Relaxed structures: CuScAsCl

Sheets with different numbers of (0001) layers were taken from layered CuScAsCl, stacked as in the bulk. Indices refer to the conventional cell of the ordered crystal (R3m). Each sheet stands free in vacuum, and its atoms and in-plane lattice relaxed.

CuScAsCl (R3m), spin-polarized, relaxed in PBE+D3(BJ) (GPAW):
{"group": "R3m", "cell": {"a": 3.84, "c": 20.772}, "sites": [["As", "3a", 0, 0, 0.1496], ["Cl", "3a", 0, 0, 0.6292], ["Cu", "3a", 0, 0, 0.4462], ["Sc", "3a", 0, 0, 0.025]]}

A sheet of CuScAsCl (R3m), 1 layer, spin-polarized, relaxed in PBE+D3(BJ) (GPAW):
4
Lattice="3.8049 0 0 -1.9025 3.2952 0 0 0 16.8968" pbc="T T F"
As 0 2.197 6.449
Cu 1.902 1.098 7.259
Sc 0 2.197 9.059
Cl 0 0 10.47

A sheet of CuScAsCl (R3m), 2 layers, spin-polarized, relaxed in PBE+D3(BJ) (GPAW):
8
Lattice="3.8192 0 0 -1.9096 3.3075 0 0 0 23.8354" pbc="T T F"
As 0 2.205 6.439
Cu 1.91 1.102 7.225
Sc 0 2.205 9.048
Cl 0 0 10.371
As 1.91 1.102 13.441
Cu 0 0 14.234
Sc 1.91 1.102 16.034
Cl 0 2.205 17.437
